Relaxed structures: SnPb2SeTe2

Films of SnPb2SeTe2 with (10-10) faces were cut to different thicknesses. Each has the bulk's composition, and bare surfaces. Indices refer to the conventional cell of the ordered crystal (P-3m1). The in-plane lattice was held at the bulk's, and all atoms relaxed.

SnPb2SeTe2 (P-3m1), relaxed in PBEsol (VASP):
{"group": "P-3m1", "cell": {"a": 4.441, "c": 10.866}, "sites": [["Pb", "2d", "1/3", "2/3", 0.1551], ["Se", "1a", 0, 0, 0], ["Sn", "1b", 0, 0, 0.5], ["Te", "2d", "1/3", "2/3", 0.6667]]}

The (10-10) surface of SnPb2SeTe2 (P-3m1), 3.8 Å film, relaxed in PBEsol (VASP):
6
Lattice="4.4411 0 0 0 10.8667 0 0 0 15.5641" pbc="T T F"
Pb 0 1.519 6.692
Te 0 7.344 6.83
Se 2.221 0 7.782
Sn 2.221 5.433 7.782
Te 0 3.523 8.734
Pb 0 9.348 8.872

The (10-10) surface of SnPb2SeTe2 (P-3m1), 7.7 Å film, relaxed in PBEsol (VASP):
12
Lattice="4.4411 0 0 0 10.8667 0 0 0 19.4103" pbc="T T F"
Te 0 6.841 6.115
Pb 0 2.101 7.209
Sn 2.221 5.333 7.252
Se 2.221 0.555 8.088
Pb 0 8.907 8.602
Te 0 3.824 9.677
Te 2.221 7.043 9.733
Pb 2.221 1.96 10.809
Se 0 10.312 11.323
Sn 0 5.534 12.159
Pb 2.221 8.766 12.201
Te 2.221 4.026 13.295

The (10-10) surface of SnPb2SeTe2 (P-3m1), 11.5 Å film, relaxed in PBEsol (VASP):
18
Lattice="4.4411 0 0 0 10.8667 0 0 0 23.2565" pbc="T T F"
Te 0 7.463 6.445
Pb 0 1.681 6.898
Sn 2.221 5.832 7.522
Se 2.221 0.123 7.805
Pb 0 9.096 9.024
Te 0 3.649 9.129
Te 2.221 7.176 10.24
Pb 2.221 1.696 10.391
Se 0 0 11.628
Sn 0 5.433 11.628
Pb 2.221 9.171 12.866
Te 2.221 3.69 13.017
Te 0 7.217 14.127
Pb 0 1.771 14.233
Se 2.221 10.743 15.452
Sn 2.221 5.034 15.735
Pb 0 9.185 16.358
Te 0 3.404 16.812

The (10-10) surface of SnPb2SeTe2 (P-3m1), 15.4 Å film, relaxed in PBEsol (VASP):
24
Lattice="4.4411 0 0 0 10.8667 0 0 0 27.1027" pbc="T T F"
Te 0 7.513 6.448
Pb 0 1.56 6.863
Sn 2.221 5.901 7.572
Se 2.221 0.06 7.836
Te 0 3.651 9.016
Pb 0 9.038 9.065
Pb 2.221 1.81 10.318
Te 2.221 7.176 10.317
Se 0 0.037 11.652
Sn 0 5.309 11.678
Pb 2.221 9.305 12.875
Te 2.221 3.621 13.003
Te 0 7.246 14.1
Pb 0 1.562 14.228
Sn 2.221 5.558 15.424
Se 2.221 10.829 15.45
Te 0 3.691 16.786
Pb 0 9.057 16.785
Pb 2.221 1.829 18.038
Te 2.221 7.215 18.086
Se 0 10.806 19.267
Sn 0 4.966 19.531
Pb 2.221 9.307 20.239
Te 2.221 3.353 20.654
